Relaxed structures: Hf2Ti4C3N3

In Hf2Ti4C3N3, every Ti atom was replaced by Cr or Zr. Each began in the structure of Hf2Ti4C3N3, and the atoms and the lattice relaxed within its symmetry.

Hf2Zr4C3N3 (Cm), relaxed in PBEsol:
{"group": "Cm", "cell": {"a": 16.877, "b": 3.251, "c": 5.621, "beta": 109.42}, "sites": [["C", "2a", 0.0824, 0.5, 0.9179], ["C", "2a", 0.2518, 0.5, 0.7516], ["C", "2a", 0.4158, 0.5, 0.5801], ["Hf", "2a", 0.3329, 0.5, 0.1672], ["Hf", "2a", 0.3333, 0, 0.6666], ["N", "2a", 0.0844, 0, 0.4161], ["N", "2a", 0.2523, 0, 0.2519], ["N", "2a", 0.4133, 0, 0.0822], ["Zr", "2a", 0.0001, 0, 0.9994], ["Zr", "2a", 0.1668, 0.5, 0.333], ["Zr", "2a", 0.1668, 0, 0.8331], ["Zr", "2a", 0.4999, 0, 0.5008]]}

Hf2Zr4C3N3 (Cm), held on the lattice of Hf2Ti4C3N3, relaxed in r2SCAN:
{"group": "Cm", "cell": {"a": 16.055, "b": 3.115, "c": 5.393, "beta": 109.56}, "sites": [["C", "2a", 0.0823, 0.5, 0.2465], ["C", "2a", 0.2518, 0.5, 0.752], ["C", "2a", 0.4158, 0.5, 0.2517], ["Hf", "2a", 0.3328, 0.5, 0.4984], ["Hf", "2a", 0.3335, 0, 0.0005], ["N", "2a", 0.0845, 0, 0.7528], ["N", "2a", 0.2522, 0, 0.2525], ["N", "2a", 0.4134, 0, 0.7446], ["Zr", "2a", 0.0001, 0.5, 0.5006], ["Zr", "2a", 0.1669, 0, 0.5002], ["Zr", "2a", 0.1673, 0.5, 0.0014], ["Zr", "2a", 0.4994, 0.5, 0.9988]]}

Hf2Zr4C3N3 (Cm), held on the lattice of Hf2Ti4C3N3, relaxed in PBEsol:
{"group": "Cm", "cell": {"a": 15.947, "b": 3.092, "c": 5.353, "beta": 109.55}, "sites": [["C", "2a", 0.0822, 0.5, 0.2466], ["C", "2a", 0.2516, 0.5, 0.7518], ["C", "2a", 0.4161, 0.5, 0.2517], ["Hf", "2a", 0.3328, 0.5, 0.4983], ["Hf", "2a", 0.3335, 0, 0.0008], ["N", "2a", 0.0845, 0, 0.7527], ["N", "2a", 0.2519, 0, 0.2521], ["N", "2a", 0.4137, 0, 0.7452], ["Zr", "2a", 0.0003, 0.5, 0.5018], ["Zr", "2a", 0.1669, 0, 0.4999], ["Zr", "2a", 0.1674, 0.5, 0.0016], ["Zr", "2a", 0.4992, 0.5, 0.9974]]}
